Orthorhombic AgCo2Ni from first principles

This crystal was modelled from RhCo2Ni (Pmm2; itself made from Co by substitution) by replacing Rh by Ag.

How was it computed?
We optimised the atoms and lattice with plane-wave PBE in GPAW, keeping the symmetry. We then ran r2SCAN (VASP) on the result. For comparison we relaxed it with the machine-learned potential PET-OMat-S.

Computing times, on virtual CPUs of a shared server
Method | k-points | One run
PBE (GPAW) | 15×10×9 | 3.3 min on 8 CPUs
r2SCAN (VASP) | 15×10×9 | not given
PET-OMat-S | n/a | under 1 s on 1 CPU
One run is the wall time to compute the 4-atom cell from scratch, at fixed geometry with those k-points, plus any analysis of its bands, orbitals and charges, which differs between methods.

The density of states is a broadened average over interpolated bands, and can be 20% or more from the value at the Fermi level itself. The Fermi velocity is from interpolated bands, which at times puts it 10 to 20% too low. The spins were started parallel, and another order may lie lower.

Where are the atoms?
{"space_group": "Pmm2 (No. 25)", "abc_angstrom": [2.616, 4.27, 4.557], "angles": [90, 90, 90], "sites": [["Co", "1c", 0.5, 0, 0.8147], ["Co", "1a", 0, 0, 0.3606], ["Ni", "1b", 0, 0.5, 0.6636], ["Ag", "1d", 0.5, 0.5, 0.1612]]}

What is known of its stability?
At 0 K, PET-OMat-S finds it unstable, with imaginary vibration in a supercell of 64 atoms (down to 34i cm⁻¹). In PBE it is unstable against its elements.

What does the calculation predict?
Formation energy (eV/atom): PBE gives 0.306, PET-OMat-S gives 0.308
Spin moment per atom (μB): PBE gives 1.01, r2SCAN gives 1.11
Volume per atom (Å³): PBE gives 12.73, PET-OMat-S gives 12.65
Bulk modulus (GPa): PET-OMat-S gives 150
Density of states at E_F (states/eV per atom): PBE gives 1.17, r2SCAN gives 0.90
Mean Fermi velocity (10⁵ m/s): PBE gives 2.4, r2SCAN gives 3.0

It has no band gap in PBE, and the states at the Fermi level are mainly Co d and Ni d.